Relaxed structures: In5GaP2As4

In In5GaP2As4, one In atom in 10 (site 1 of 5) was replaced by Al or Zn. All runs used one cell of 24 atoms, in which the atoms and the lattice relaxed.

In5GaP2As4 (P1), relaxed in PBE (VASP):
24
Lattice="0.0006 8.5164 -0.0004 2.4803 4.2587 -6.9941 -11.1163 -2.1299 0.0156" pbc="T T T"
P -1.214 6.388 -6.985
P -1.213 10.646 -6.986
As -8.641 2.129 -6.86
As -8.64 6.387 -6.86
In -4.982 4.258 -4.366
In -1.136 6.387 -4.402
In -4.981 8.516 -4.366
In -1.135 10.646 -4.402
Ga -8.684 2.129 -4.323
Ga -8.684 6.387 -4.323
P -9.775 4.258 -3.564
P -9.775 8.516 -3.564
As -6.312 2.129 -3.501
As -2.45 4.258 -3.484
As -6.312 6.387 -3.501
As -2.45 8.517 -3.484
In -9.899 0 -0.937
In -6.114 2.128 -0.852
In -9.899 4.258 -0.937
In -6.114 6.386 -0.852
In -2.488 0 -0.822
In -2.488 4.258 -0.823
As -7.414 -0.001 -0.003
As -7.413 4.257 -0.004

In5GaP2As4 (started in P1), relaxed in r2SCAN (VASP):
{"group": "Cm", "cell": {"a": 21.922, "b": 4.212, "c": 7.32, "beta": 109.44}, "sites": [["As", "2a", 0.1658, 0, 0.8329], ["As", "2a", 0.3336, 0, 0.6653], ["As", "2a", 0.34, 0.5, 0.1771], ["As", "2a", 0.4982, 0.5, 0.0137], ["Ga", "2a", 0.4594, 0.5, 0.2982], ["In", "2a", 0.1215, 0.5, 0.6135], ["In", "2a", 0.1251, 0, 0.1323], ["In", "2a", 0.2893, 0.5, 0.4551], ["In", "2a", 0.2939, 0, 0.9627], ["In", "2a", 0.4603, 0, 0.7855], ["P", "2a", 0.1663, 0.5, 0.3327], ["P", "2a", 0.4965, 0, 0.481]]}

Al substituting for In (site 1 of 5) in In5GaP2As4 (P1), 1 in 10, relaxed in PBE (VASP):
24
Lattice="0.001 8.452 -0.0003 2.464 4.2265 -6.948 -11.0451 -2.1143 0.0146" pbc="T T T"
As -4.861 4.234 -6.937
As 2.314 8.447 -6.878
As -8.574 2.118 -6.808
In -1.134 6.339 -4.377
In -1.129 10.566 -4.375
Ga -8.631 2.114 -4.289
In -4.906 4.226 -4.309
Ga -8.657 6.337 -4.323
In -4.963 8.45 -4.345
As -6.271 2.119 -3.477
P -9.72 4.223 -3.544
As -6.292 6.33 -3.502
P -9.709 8.454 -3.534
As -2.447 8.453 -3.467
As -2.411 4.227 -3.329
In -9.83 0.023 -0.916
In -9.879 4.201 -0.936
In -6.061 6.316 -0.862
In -2.464 0 -0.819
In -6.032 2.133 -0.846
Al -2.489 4.227 -0.806
P -3.596 2.213 -0.028
As -7.395 4.215 -0.014
P -3.61 6.24 -0.034

Al substituting for In (site 1 of 5) in In5GaP2As4 (P1), 1 in 10, relaxed in optB88-vdW (CP2K):
24
Lattice="0.0017 8.4845 -0.0018 2.4753 4.2442 -6.9754 -11.0896 -2.1233 0.0167" pbc="T T T"
As -4.869 4.261 -6.963
As 2.317 8.481 -6.901
As -8.598 2.128 -6.835
In -1.142 6.365 -4.397
In -4.984 8.487 -4.359
In -1.14 10.616 -4.398
Ga -8.671 2.092 -4.308
In -4.928 4.248 -4.323
Ga -8.714 6.333 -4.33
P -9.763 4.215 -3.556
As -6.299 2.131 -3.489
As -6.328 6.358 -3.521
P -9.754 8.469 -3.547
As -2.455 8.49 -3.482
As -2.422 4.249 -3.332
In -9.863 0.031 -0.916
In -9.917 4.212 -0.937
In -6.079 6.346 -0.87
In -2.467 0.005 -0.82
In -6.044 2.151 -0.847
Al -2.492 4.25 -0.808
P -3.596 2.238 -0.033
As -7.421 4.237 -0.014
P -3.615 6.261 -0.041

Zn substituting for In (site 1 of 5) in In5GaP2As4 (P1), 1 in 10, relaxed in PBE (VASP):
24
Lattice="0.0012 8.4174 -0.0245 2.4568 4.2291 -6.9356 -11.0669 -2.1059 0.0013" pbc="T T T"
As 2.285 8.439 -6.881
As -8.619 2.127 -6.825
Ga -8.664 6.319 -4.369
In -1.152 6.282 -4.41
In -4.94 8.423 -4.351
In -1.147 10.571 -4.422
Ga -8.66 2.116 -4.307
In -4.87 4.219 -4.313
P -9.75 4.219 -3.567
P -9.742 8.429 -3.575
As -6.289 2.129 -3.489
As -6.302 6.313 -3.514
As -2.432 8.432 -3.482
As -2.422 4.222 -3.305
In -9.896 4.162 -0.957
In -9.879 0.046 -0.934
In -6.039 6.307 -0.867
In -2.507 -0.003 -0.796
In -6.02 2.106 -0.845
Zn -2.517 4.207 -0.785
P -3.624 6.223 -0.062
As -7.38 0.008 -0.015
P -3.612 2.198 -0.045
As -7.404 4.206 -0.046

Zn substituting for In (site 1 of 5) in In5GaP2As4 (P1), 1 in 10, relaxed in r2SCAN (VASP):
24
Lattice="0.0014 8.3157 -0.0186 2.4297 4.1735 -6.8555 -10.9414 -2.0808 0.0008" pbc="T T T"
As 2.262 8.332 -6.794
As -8.519 2.096 -6.74
In -1.139 6.206 -4.357
In -1.134 10.438 -4.365
Ga -8.559 2.086 -4.257
In -4.819 4.166 -4.259
Ga -8.564 6.24 -4.318
In -4.886 8.319 -4.295
As -6.222 2.099 -3.45
P -9.634 4.165 -3.523
As -6.236 6.235 -3.474
P -9.627 8.323 -3.527
As -2.405 8.326 -3.436
As -2.395 4.168 -3.27
In -9.763 0.044 -0.916
In -9.781 4.111 -0.937
In -5.976 6.23 -0.859
In -2.473 -0.001 -0.788
In -5.957 2.082 -0.838
Zn -2.483 4.159 -0.782
P -3.584 6.147 -0.059
As -7.295 0.007 -0.01
P -3.572 2.175 -0.046
As -7.32 4.154 -0.038

Zn substituting for In (site 1 of 5) in In5GaP2As4 (P1), 1 in 10, relaxed in optB88-vdW (CP2K):
24
Lattice="0.0016 8.4476 -0.0241 2.4786 4.244 -6.9793 -11.1408 -2.1139 0.0095" pbc="T T T"
As -8.664 2.132 -6.858
As 2.304 8.467 -6.909
In -1.153 10.618 -4.452
Ga -8.744 6.318 -4.37
In -1.159 6.307 -4.443
In -4.973 8.456 -4.372
Ga -8.746 2.098 -4.328
In -4.897 4.235 -4.337
P -9.824 4.215 -3.573
P -9.817 8.442 -3.581
As -6.346 2.139 -3.516
As -6.353 6.334 -3.535
As -2.445 8.466 -3.506
As -2.435 4.243 -3.317
In -9.934 0.051 -0.927
In -6.044 2.119 -0.861
In -9.951 4.167 -0.948
In -6.066 6.335 -0.876
In -2.506 0.006 -0.808
Zn -2.528 4.236 -0.782
P -3.638 6.257 -0.061
As -7.419 0.015 -0.012
P -3.625 2.214 -0.047
As -7.442 4.223 -0.041
